Crystal record: PbZn2CdSe2Te2 (Cm)

PbZn2CdSe2Te2 was derived from PbCd3Se2Te2 (Cm; itself made from CdSe by substitution) by replacing 66.7% of the Cd by Zn in an ordered pattern.

PBEsol: plane-wave DFT (our DFT code), gave the structure
HSE06: hybrid DFT (VASP), at the PBEsol geometry

Computing times, on virtual CPUs of a shared AMD EPYC server
Method | k-points | One run
PBEsol (our DFT code) | 6×4×6 | 76 s on 1 CPU
OFR2 (VASP) | 6×4×6 | not given
r2SCAN (our DFT code) | 6×4×6 | 65 s on 1 CPU
HISS (our DFT code) | 4×3×4 | 95 s on 2 CPUs
HSE06 (VASP) | 4×2×4 | not given
One run is the wall time to compute the 8-atom cell from scratch, at fixed geometry with those k-points, plus any analysis of its bands, orbitals and charges, which differs between methods. Semilocal runs correct the energies, forces and stresses of HISS (our DFT code) for a coarse k-mesh, and a single run's time leaves them out.

An atom moved by 1.2 Å as the cell relaxed, so its bonds may not be those that it was built with. The cell's proportions changed by 64% as it relaxed. Spin-orbit coupling is left out of the properties listed below, though the crystal holds Pb and Te. A review of the runs doubts the band gap from r2SCAN (our DFT code) and HISS (our DFT code), as the k-points may have missed a band edge, or a crossing of bands.

Property | Method and value
Band gap (eV) | PBEsol gives 0.93, HSE06 gives 1.58
Formation energy (eV/atom) | PBEsol gives −0.391
Volume per atom (Å³) | PBEsol gives 27.08
Mean static permittivity | PBEsol gives 27.3

In PBEsol the gap is indirect; the valence edge is mainly Te p and Se p. r2SCAN in our DFT code disagrees on the formation energy, giving −0.556 eV/atom. The hybrid HISS in our DFT code disagrees on the volume per atom, giving 29.31 Å³. The hybrid HSE06 in our DFT code has no result, as it relaxes the crystal to another structure.

At 0 K, PBEsol finds no imaginary vibration at the zone centre, though r2SCAN in our DFT code finds a vibration that is very soft or unstable.

data_PbZn2CdSe2Te2
_symmetry_space_group_name_H-M 'Cm'
_symmetry_Int_Tables_number 8
_cell_length_a 15.217
_cell_length_b 4.253
_cell_length_c 6.77
_cell_angle_alpha 90
_cell_angle_beta 98.5
_cell_angle_gamma 90
loop_
_atom_site_label
_atom_site_fract_x
_atom_site_fract_y
_atom_site_fract_z
Se1 0.9602 0 0.6451
Se2 0.2159 0 0.5344
Cd1 0.7999 0 0.426
Zn1 0.2247 0 0.8886
Zn2 0.4833 0 0.8309
Te1 0.6496 0 0.0242
Te2 0.3833 0 0.1255
Pb1 0.0347 0 0.2771